Cubic Bi2Ir from first principles

Bi2Ir was derived from Bi2Pd (Fm-3m) by replacing Pd by Ir.

How was it computed?
r2SCAN: meta-GGA DFT (VASP), gave the structure
PBEsol: plane-wave DFT (VASP), relaxed for itself

Computing times, on virtual CPUs of a shared Intel Xeon server
Method | k-points | One run
r2SCAN (VASP) | 9×9×9 | 74 s on 1 CPU
PBEsol (VASP) | 9×9×9 | 18 s on 1 CPU
OFR2 (VASP) | 9×9×9 | 26 s on 1 CPU
revTPSS (VASP) | 9×9×9 | 90 s on 1 CPU
HSE06 (VASP) | 8×8×8 | 9.6 min on 8 CPUs
RPA@r2SCAN (VASP) | n/a | 56 min on 16 CPUs
One run is the wall time to compute the 3-atom cell from scratch, at fixed geometry with those k-points, plus any analysis of its bands, orbitals and charges, which differs between methods. HSE06 (VASP) takes its exact exchange from every second k-point along each axis. The RPA's time for a cell covers about twenty starts of its program, on the primitive cell and several k-meshes, which count as one run.

The thermal expansion is from quasi-harmonic theory to first order, for the perfect crystal. Against 74 measured crystals, r2SCAN's mean coefficient was typically 10% off, and one time in ten 30% or more. PBEsol's was no worse, at 9% and 21%. The phonons were computed in supercells, with k-meshes of their own and a smearing of 0.3 eV. The learned potential's expansion is only a rough guide: typically 10% off PBEsol's, and at times a third or more. A metal's electrons add a small part, which the learned potential leaves out. The heat capacity is that of harmonic phonons and any free electrons at the static lattice, with the work of expansion. Against 65 measured crystals, the heat capacity in r2SCAN or PBEsol was typically 1.5% off, and one time in ten 5% or more.

Where are the atoms?
The crystal is cubic, Fm-3m (No. 225), with a = 6.700 Å. Its sites are Ir 4a (0, 0, 0); Bi 8c (1/4, 1/4, 1/4).

What does the calculation predict?
Property | Method and value
Formation energy (eV/atom) | r2SCAN gives 0.062, PBEsol gives 0.045
Volume per atom (Å³) | r2SCAN gives 25.06, PBEsol gives 24.55
Mean linear thermal expansion coefficient at 300 K (10⁻⁶/K) | r2SCAN gives 11.6, PBEsol gives 10.9
Heat capacity at constant pressure at 300 K (J/(K·mol of atoms)) | r2SCAN gives 25.5, PBEsol gives 25.4

It has no band gap in r2SCAN, and the states at the Fermi level are mainly Ir d and Bi p. It has none in HSE06 either. Local-orbital optB88-vdW in the program SIESTA disagrees on the formation energy, giving 0.183 eV/atom.

What has been measured?
A sample of this composition has been made, with a cell that fits P21/c (quoted by Materials Cloud (undated)).

What is known of its stability?
At 0 K, r2SCAN finds no imaginary vibration at the zone centre. In r2SCAN it is unstable against its elements. The RPA's numerical error is about 5 meV per atom in a crystal with a clear gap and 15 in one without, or at times three times that, so it doesn't resolve smaller differences. In RPA@r2SCAN (VASP), at the r2SCAN geometry, this crystal's formation energy from the elements is 0.034 eV/atom.